VFe3N (P4/mmm)

The starting structure is that of Fe4N (Pm-3m), with 1/4 of the Fe replaced by V in one ordered arrangement.

How was it computed?
PBEsol: plane-wave DFT (Quantum ESPRESSO), gave the structure
MACE-MPA-0: machine-learned potential, relaxed for itself
LDA: plane-wave DFT (our DFT code), relaxed for itself

Computing times, on virtual CPUs of a shared Intel Xeon (Granite Rapids) server
Method | k-points | One run
PBEsol (Quantum ESPRESSO) | 11×11×10 | 1.9 min on 8 CPUs
LDA (our DFT code) | 11×11×10 | not given
MACE-MPA-0 | n/a | under 1 s on 1 CPU
One run is the wall time to compute the 5-atom cell from scratch, at fixed geometry with those k-points, plus any analysis of its bands, orbitals and charges, which differs between methods.

The density of states is a broadened average over interpolated bands, and can be 20% or more from the value at the Fermi level itself. Bulk VFe3N was computed with parallel spins. At its relaxed geometry under PBEsol, the lower of two antiparallel starts ends about 25 meV per magnetic atom higher, and no other order was tried.

Where are the atoms?
The crystal is tetragonal (P4/mmm). Its primitive cell in extended XYZ format, in Å:
5
Lattice="0 -2.5896 2.5896 0 2.5896 2.5896 -3.8319 0 0" pbc="T T T"
N -1.916 0 2.59
V 0 0 2.59
Fe -1.916 -1.295 1.295
Fe -1.916 1.295 1.295
Fe 0 0 0

What does the calculation predict?
Formation energy (eV/atom): MACE-MPA-0 gives −0.193
Spin moment per atom (μB): LDA gives 0.54
Volume per atom (Å³): MACE-MPA-0 gives 10.92
Bulk modulus (GPa): MACE-MPA-0 gives 196
Density of states at E_F (states/eV per atom): LDA gives 1.01

r2SCAN in our DFT code has no result, as it didn't converge within the allowed steps. The hybrid HSEsol in our DFT code has no result, as its electronic state failed the program's own checks.

What is known of its stability?
At 0 K, PBEsol in our DFT code finds it unstable, with imaginary vibration at the zone centre (down to 71i cm⁻¹).